Relaxed structures: Rh2Pd3

The outermost plane of Rh on both faces of a (0001) film of Rh2Pd3 was replaced by Co, Cu or Ru. The film has 5 atoms in its cell. They relaxed, at the in-plane lattice that an earlier step gave it.

A (0001) film of Rh2Pd3, about 11 Å thick ({111} on the underlying cubic axes), relaxed in PBEsol (our DFT code):
5
Lattice="2.716 0 0 -1.358 2.3521 0 0 0 21.9572" pbc="T T F"
Rh 0 0 6.561
Pd 1.358 0.784 8.728
Pd 0 1.568 10.979
Pd 0 0 13.229
Rh 1.358 0.784 15.396

A (0001) film of Rh2Pd3, about 11 Å thick ({111} on the underlying cubic axes), relaxed in MS1 (VASP):
5
Lattice="2.716 0 0 -1.358 2.3521 0 0 0 21.9572" pbc="T T F"
Rh 0 0 6.543
Pd 1.358 0.784 8.721
Pd 0 1.568 10.979
Pd 0 0 13.236
Rh 1.358 0.784 15.414

A (0001) film of Rh2Pd3, about 11 Å thick ({111} on the underlying cubic axes), relaxed in r2SCAN (our DFT code):
5
Lattice="2.716 0 0 -1.358 2.3521 0 0 0 21.9572" pbc="T T F"
Rh 0 0 6.496
Pd 1.358 0.784 8.693
Pd 0 1.568 10.979
Pd 0 0 13.264
Rh 1.358 0.784 15.461

A (0001) film of Rh2Pd3, about 11 Å thick ({111} on the underlying cubic axes), with Co for the outermost Rh, spin-polarized, relaxed in PBEsol (our DFT code):
5
Lattice="2.716 0 0 -1.358 2.3521 0 0 0 21.8347" pbc="T T F"
Co 0 0 6.636
Pd 1.358 0.784 8.62
Pd 0 1.568 10.917
Pd 0 0 13.215
Co 1.358 0.784 15.199

A (0001) film of Rh2Pd3, about 11 Å thick ({111} on the underlying cubic axes), with Co for the outermost Rh, spin-polarized, relaxed in r2SCAN (our DFT code):
5
Lattice="2.716 0 0 -1.358 2.3521 0 0 0 21.8347" pbc="T T F"
Co 0 0 6.554
Pd 1.358 0.784 8.573
Pd 0 1.568 10.917
Pd 0 0 13.262
Co 1.358 0.784 15.281

A (0001) film of Rh2Pd3, about 11 Å thick ({111} on the underlying cubic axes), with Cu for the outermost Rh, relaxed in PBEsol (our DFT code):
5
Lattice="2.716 0 0 -1.358 2.3521 0 0 0 21.8347" pbc="T T F"
Cu 0 0 6.585
Pd 1.358 0.784 8.632
Pd 0 1.568 10.917
Pd 0 0 13.203
Cu 1.358 0.784 15.25

A (0001) film of Rh2Pd3, about 11 Å thick ({111} on the underlying cubic axes), with Cu for the outermost Rh, relaxed in MS1 (VASP):
5
Lattice="2.716 0 0 -1.358 2.3521 0 0 0 21.8347" pbc="T T F"
Cu 0 0 6.582
Pd 1.358 0.784 8.63
Pd 0 1.568 10.917
Pd 0 0 13.205
Cu 1.358 0.784 15.253

A (0001) film of Rh2Pd3, about 11 Å thick ({111} on the underlying cubic axes), with Cu for the outermost Rh, relaxed in r2SCAN (our DFT code):
5
Lattice="2.716 0 0 -1.358 2.3521 0 0 0 21.8347" pbc="T T F"
Cu 0 0 6.53
Pd 1.358 0.784 8.593
Pd 0 1.568 10.917
Pd 0 0 13.242
Cu 1.358 0.784 15.305

A (0001) film of Rh2Pd3, about 11 Å thick ({111} on the underlying cubic axes), with Ru for the outermost Rh, relaxed in PBEsol (our DFT code):
5
Lattice="2.716 0 0 -1.358 2.3521 0 0 0 21.8347" pbc="T T F"
Ru 0 0 6.515
Pd 1.358 0.784 8.64
Pd 0 1.568 10.917
Pd 0 0 13.194
Ru 1.358 0.784 15.32

A (0001) film of Rh2Pd3, about 11 Å thick ({111} on the underlying cubic axes), with Ru for the outermost Rh, relaxed in MS1 (VASP):
5
Lattice="2.716 0 0 -1.358 2.3521 0 0 0 21.8347" pbc="T T F"
Ru 0 0 6.503
Pd 1.358 0.784 8.625
Pd 0 1.568 10.917
Pd 0 0 13.209
Ru 1.358 0.784 15.331

A (0001) film of Rh2Pd3, about 11 Å thick ({111} on the underlying cubic axes), with Ru for the outermost Rh, relaxed in r2SCAN (our DFT code):
5
Lattice="2.716 0 0 -1.358 2.3521 0 0 0 21.8347" pbc="T T F"
Ru 0 0 6.459
Pd 1.358 0.784 8.606
Pd 0 1.568 10.917
Pd 0 0 13.228
Ru 1.358 0.784 15.376
